Relaxed structures: Mo2SSeTe2

Biaxial strain was applied to Mo2SSeTe2 in the (0001) plane. Positive strain is tensile. The atoms and the rest of the lattice relaxed, so that the only stress is the imposed one.

Mo2SSeTe2 (P3m1), relaxed in PBE+D3(BJ) (GPAW):
{"group": "P3m1", "cell": {"a": 3.342, "c": 13.01}, "sites": [["Mo", "1a", 0, 0, 0.7477], ["Mo", "1c", "2/3", "1/3", 0.257], ["S", "1a", 0, 0, 0.3715], ["Se", "1a", 0, 0, 0.1288], ["Te", "1c", "2/3", "1/3", 0.6035], ["Te", "1c", "2/3", "1/3", 0.8915]]}

Mo2SSeTe2 (P3m1), -1.5% biaxial strain in the (0001) plane, relaxed in PBE+D3(BJ) (GPAW):
{"group": "P3m1", "cell": {"a": 3.292, "c": 13.092}, "sites": [["Mo", "1a", 0, 0, 0.7476], ["Mo", "1c", "2/3", "1/3", 0.257], ["S", "1a", 0, 0, 0.372], ["Se", "1a", 0, 0, 0.1285], ["Te", "1c", "2/3", "1/3", 0.6027], ["Te", "1c", "2/3", "1/3", 0.8921]]}

Mo2SSeTe2 (P3m1), -0.75% biaxial strain in the (0001) plane, relaxed in PBE+D3(BJ) (GPAW):
{"group": "P3m1", "cell": {"a": 3.317, "c": 13.05}, "sites": [["Mo", "1a", 0, 0, 0.7477], ["Mo", "1c", "2/3", "1/3", 0.257], ["S", "1a", 0, 0, 0.3717], ["Se", "1a", 0, 0, 0.1286], ["Te", "1c", "2/3", "1/3", 0.6031], ["Te", "1c", "2/3", "1/3", 0.8918]]}

Mo2SSeTe2 (P3m1), +0.75% biaxial strain in the (0001) plane, relaxed in PBE+D3(BJ) (GPAW):
{"group": "P3m1", "cell": {"a": 3.367, "c": 12.97}, "sites": [["Mo", "1a", 0, 0, 0.7478], ["Mo", "1c", "2/3", "1/3", 0.2569], ["S", "1a", 0, 0, 0.3712], ["Se", "1a", 0, 0, 0.129], ["Te", "1c", "2/3", "1/3", 0.6039], ["Te", "1c", "2/3", "1/3", 0.8912]]}

Mo2SSeTe2 (P3m1), +1.5% biaxial strain in the (0001) plane, relaxed in PBE+D3(BJ) (GPAW):
{"group": "P3m1", "cell": {"a": 3.392, "c": 12.93}, "sites": [["Mo", "1a", 0, 0, 0.7478], ["Mo", "1c", "2/3", "1/3", 0.2569], ["S", "1a", 0, 0, 0.371], ["Se", "1a", 0, 0, 0.1291], ["Te", "1c", "2/3", "1/3", 0.6043], ["Te", "1c", "2/3", "1/3", 0.8908]]}

Mo2SSeTe2 (P3m1), +1.5% biaxial strain in the (0001) plane, other dimensions held, relaxed in PBE+D3(BJ) (GPAW):
{"group": "P3m1", "cell": {"a": 3.392, "c": 13.01}, "sites": [["Mo", "1a", 0, 0, 0.7478], ["Mo", "1c", "2/3", "1/3", 0.2569], ["S", "1a", 0, 0, 0.3703], ["Se", "1a", 0, 0, 0.1298], ["Te", "1c", "2/3", "1/3", 0.6051], ["Te", "1c", "2/3", "1/3", 0.8901]]}
